Relaxed structures: CuAgB2C2

In CuAgB2C2, every Cu atom was replaced by Na or In. Each began in the structure of CuAgB2C2, and the atoms and the lattice relaxed within its symmetry.

CuAgB2C2 (P-3m1), unstable to distortion according to a learned potential, relaxed in rev-vdW-DF2 (VASP) (doubtful):
{"group": "P-3m1", "cell": {"a": 2.738, "c": 9.117}, "sites": [["Ag", "1a", 0, 0, 0], ["B", "2d", "1/3", "2/3", 0.2958], ["C", "2d", "1/3", "2/3", 0.7011], ["Cu", "1b", 0, 0, 0.5]]}

NaAgB2C2 (P-3m1), unstable to distortion according to a learned potential, relaxed in rev-vdW-DF2 (VASP):
{"group": "P-3m1", "cell": {"a": 2.805, "c": 8.587}, "sites": [["Ag", "1a", 0, 0, 0], ["B", "2d", "1/3", "2/3", 0.2543], ["C", "2d", "1/3", "2/3", 0.7396], ["Na", "1b", 0, 0, 0.5]]}

InAgB2C2 (P-3m1), unstable to distortion according to a learned potential, relaxed in rev-vdW-DF2 (VASP):
{"group": "P-3m1", "cell": {"a": 2.821, "c": 9.789}, "sites": [["Ag", "1a", 0, 0, 0], ["B", "2d", "1/3", "2/3", 0.2221], ["C", "2d", "1/3", "2/3", 0.7766], ["In", "1b", 0, 0, 0.5]]}

NaAgB2C2 (P-3m1), held on the lattice of CuAgB2C2, relaxed in rev-vdW-DF2 (VASP):
{"group": "P-3m1", "cell": {"a": 2.738, "c": 9.117}, "sites": [["Ag", "1a", 0, 0, 0], ["B", "2d", "1/3", "2/3", 0.2593], ["C", "2d", "1/3", "2/3", 0.7353], ["Na", "1b", 0, 0, 0.5]]}
